Relaxed structures: La2CuSbS5

In La2CuSbS5, one Sb atom in 4 was replaced by Zn or Ge. All runs used one cell of 36 atoms, in which the atoms and the lattice relaxed.

Zn substituting for Sb in La2CuSbS5 (Ima2), 1 in 4, relaxed in r2SCAN:
36
Lattice="-6.6258 3.8207 -3.8698 -6.6258 -3.8207 3.8698 0 7.6244 7.723" pbc="T T T"
S -5.244 2.418 -1.28
Cu -6.42 3.991 -0.234
S -9.939 0.043 0.035
La -6.592 7.627 0.054
La -3.313 2.759 0.938
S -11.902 2.6 1.292
S -7.975 2.6 1.292
S -5.316 5.002 1.442
Sb -3.313 -1.287 2.142
Sb -9.939 1.333 2.107
S -8.003 6.327 2.548
S -8.008 -1.403 2.59
S -5.251 1.312 2.56
S -1.374 1.312 2.56
Cu -6.831 0.17 3.635
Cu -6.553 7.608 3.63
S -9.939 3.892 3.8
La -6.659 3.807 3.924
S -3.313 3.799 3.878
La -6.632 11.431 3.862
La -3.313 1.027 4.805
La -9.939 6.613 4.78
Zn -9.939 2.18 5.2
S -5.277 6.416 5.173
S -1.348 6.416 5.173
S -7.969 8.845 5.173
S -7.935 1.181 5.311
Sb -3.313 5.07 5.945
S -5.249 2.506 6.418
S -11.858 5.223 6.446
S -8.019 5.223 6.446
Cu -6.698 3.787 7.5
La -6.62 7.61 7.732
S -3.313 7.57 7.742
La -9.939 4.836 8.629
S -5.282 5.025 9.043

Zn substituting for Sb in La2CuSbS5 (Ima2), 1 in 4, relaxed in PBEsol (doubtful: it relaxed to a cell whose proportions differ from the given one's by over 8%):
36
Lattice="-6.5179 3.7378 -3.8175 -6.5179 -3.7378 3.8175 0 7.4452 7.6049" pbc="T T T"
La -6.514 3.721 -3.794
S -5.139 2.4 -1.317
Cu -6.359 3.876 -0.209
S -9.777 0.041 -0.012
La -6.522 -0.017 0.024
La -6.488 7.457 0.061
La -3.259 2.728 0.901
S -11.748 2.543 1.252
S -7.806 2.543 1.252
S -5.263 4.921 1.43
Sb -9.777 1.279 2.123
Sb -3.259 -1.224 2.181
S -7.897 -1.338 2.5
S -5.15 1.266 2.47
S -1.368 1.266 2.47
S -7.896 6.218 2.471
Cu -6.677 0.139 3.608
Cu -6.436 7.417 3.612
S -9.777 3.793 3.679
S -3.259 3.74 3.784
La -6.548 3.719 3.878
La -3.259 0.996 4.704
La -9.777 6.473 4.714
S -5.241 6.239 5.146
S -1.277 6.239 5.146
S -7.809 8.65 5.093
S -7.773 1.184 5.248
Zn -9.777 2.18 5.201
Sb -3.259 4.9 5.946
S -5.139 2.48 6.288
S -11.643 5.047 6.311
S -7.91 5.047 6.311
Cu -6.6 3.679 7.429
S -3.259 7.386 7.59
La -9.777 4.672 8.498
S -5.227 4.912 8.91

Ge substituting for Sb in La2CuSbS5 (Ima2), 1 in 4, relaxed in r2SCAN:
36
Lattice="-6.6407 3.812 -3.8701 -6.6407 -3.812 3.8701 0 7.5401 7.6574" pbc="T T T"
S -5.249 2.42 -1.305
Cu -6.512 3.923 -0.256
S -9.961 0.049 0.01
La -3.32 2.782 0.884
S -11.932 2.582 1.246
S -7.99 2.582 1.246
S -5.244 5.011 1.321
Sb -9.961 1.349 2.144
Sb -3.32 -1.334 2.151
S -5.258 1.321 2.522
S -1.382 1.321 2.522
S -8.018 6.184 2.518
S -8.032 -1.392 2.565
Cu -6.77 0.111 3.614
Cu -6.603 7.536 3.561
S -9.961 3.677 3.817
La -6.633 3.768 3.832
La -0.008 3.768 3.832
La -6.632 11.342 3.793
S -3.32 3.776 3.85
La -3.32 1 4.74
La -9.961 6.512 4.705
S -5.297 6.356 5.129
S -1.344 6.356 5.129
S -7.987 8.742 5.1
S -8.037 1.199 5.191
Ge -9.961 2.48 5.813
Sb -3.32 5.067 5.937
S -11.901 5.116 6.346
S -8.021 5.116 6.346
S -5.263 2.372 6.388
Cu -6.678 3.724 7.431
La -6.649 7.53 7.663
S -3.32 7.46 7.678
La -9.961 4.736 8.5
S -5.294 4.93 8.97

Ge substituting for Sb in La2CuSbS5 (Ima2), 1 in 4, relaxed in PBEsol (doubtful: it relaxed to a cell whose proportions differ from the given one's by over 8%):
36
Lattice="-6.5394 3.7261 -3.7927 -6.5394 -3.7261 3.7927 0 7.4017 7.5353" pbc="T T T"
La -6.529 3.713 -3.779
S -5.156 2.4 -1.332
Cu -6.431 3.827 -0.22
La -6.55 -0.013 0.013
S -9.809 0.06 -0.027
La -6.544 7.419 -0.021
La -3.27 2.745 0.866
S -11.777 2.526 1.223
S -7.841 2.526 1.223
S -5.189 4.933 1.316
Sb -3.27 -1.281 2.189
Sb -9.809 1.303 2.187
S -5.159 1.272 2.437
S -1.38 1.272 2.437
S -7.916 6.114 2.437
S -7.923 -1.326 2.461
Cu -6.481 7.371 3.535
Cu -6.647 0.101 3.573
S -9.809 3.609 3.738
S -3.27 3.741 3.739
La -6.535 3.693 3.772
La -9.809 6.411 4.638
La -3.27 0.981 4.654
S -7.835 8.591 5.019
S -7.889 1.206 5.109
S -5.256 6.206 5.076
S -1.283 6.206 5.076
Ge -9.809 2.469 5.827
Sb -3.27 4.931 5.921
S -5.163 2.388 6.229
S -11.7 4.999 6.208
S -7.918 4.999 6.208
Cu -6.598 3.645 7.328
S -3.27 7.32 7.513
La -9.809 4.622 8.367
S -5.244 4.865 8.812

Ge substituting for Sb in La2CuSbS5 (Ima2), 1 in 4, relaxed in HSE06:
36
Lattice="-6.6357 3.7978 -3.8683 -6.6357 -3.7978 3.8683 0 7.4984 7.6405" pbc="T T T"
S -5.227 2.391 -1.301
Cu -6.498 3.924 -0.293
S -9.954 0.038 0.02
La -3.318 2.762 0.873
S -11.91 2.55 1.27
S -7.997 2.55 1.27
S -5.222 5.005 1.332
Sb -9.954 1.312 2.132
Sb -3.318 -1.31 2.157
S -5.239 1.332 2.509
S -1.397 1.332 2.509
S -8.028 6.134 2.496
S -8.044 -1.407 2.567
Cu -6.606 7.503 3.532
Cu -6.774 0.126 3.575
S -9.954 3.675 3.795
La -6.619 3.763 3.832
S -3.318 3.758 3.848
La -0.017 3.763 3.832
La -6.626 11.285 3.782
La -3.318 0.982 4.72
La -9.954 6.488 4.68
S -5.277 6.306 5.144
S -1.359 6.306 5.144
S -7.996 8.711 5.12
S -8.049 1.207 5.2
Ge -9.954 2.471 5.735
Sb -3.318 5.016 5.936
S -11.866 5.084 6.319
S -8.041 5.084 6.319
S -5.244 2.337 6.365
Cu -6.666 3.705 7.4
S -3.318 7.413 7.675
La -6.646 7.487 7.65
La -9.954 4.701 8.484
S -5.276 4.914 8.988
